Relaxed structures: GeSe

Sheets with different numbers of (100) layers were taken from layered GeSe, stacked as in the bulk. Each sheet stands free in vacuum, and its atoms and in-plane lattice relaxed.

A sheet of GeSe (Pnma), 3 layers, relaxed in rev-vdW-DF2 (VASP):
12
Lattice="4.3807 0 0 0 3.9042 0 0 0 26.8142" pbc="T T F"
Ge 0.472 0.976 6.584
Se 2.213 2.928 6.711
Se 0.029 0.976 9.096
Ge 2.671 2.928 9.248
Ge 1.707 0.976 12.018
Se 4.369 2.928 12.257
Se 2.179 0.976 14.557
Ge 3.897 2.928 14.797
Ge 0.481 0.976 17.566
Se 2.219 2.928 17.718
Se 0.022 0.976 20.103
Ge 2.662 2.928 20.23
